Orthorhombic K4PCl from first principles

This crystal was built from Cs4PCl (Pmc21; itself made from Cs2Se by substitution) by replacing Cs by K.

Structure relaxed by PBE in the program GPAW. Also run on that structure: r2SCAN+rVV10 (VASP). Relaxed separately: the machine-learned potential PET-MAD-S 1.6.

Computing times, on virtual CPUs of a shared server
Method | k-points | One run
PBE (GPAW) | 5×3×4 | 5.4 min on 2 CPUs
r2SCAN+rVV10 (VASP) | 5×3×4 | not given
PET-MAD-S 1.6 | n/a | under 1 s on 1 CPU
One run is the wall time to compute the 12-atom cell from scratch, at fixed geometry with those k-points, plus any analysis of its bands, orbitals and charges, which differs between methods.

The formation energy's elemental references include orthorhombic P.

The crystal is orthorhombic (Pmc21). Its primitive cell in POSCAR format:
K4PCl
1.0
-5.485 0 0
0 9.6075 0
0 0 -8.0955
P Cl K
2 2 8
Direct
0.5 0.8091 0.2469
0.5 0.1909 0.7469
0 0.6499 0.7529
0 0.3501 0.2529
0.5 0.567 0.9805
0.5 0.433 0.4805
0 0.8943 0.014
0 0.1057 0.514
0.5 0.1313 0.1431
0.5 0.8687 0.6431
0 0.3257 0.8626
0 0.6743 0.3626

Property | PBE | PET-MAD-S 1.6 | r2SCAN+rVV10
Band gap (eV) | 0.25 | n/a | 0.51
Formation energy (eV/atom) | −0.773 | −0.947 | n/a
Volume per atom (Å³) | 35.55 | 34.33 | n/a
Bulk modulus (GPa) | n/a | 11 | n/a

The PBE gap is so narrow that the bands may be crossed or inverted.

At 0 K, PET-MAD-S 1.6 finds no imaginary vibration in a supercell of 48 atoms.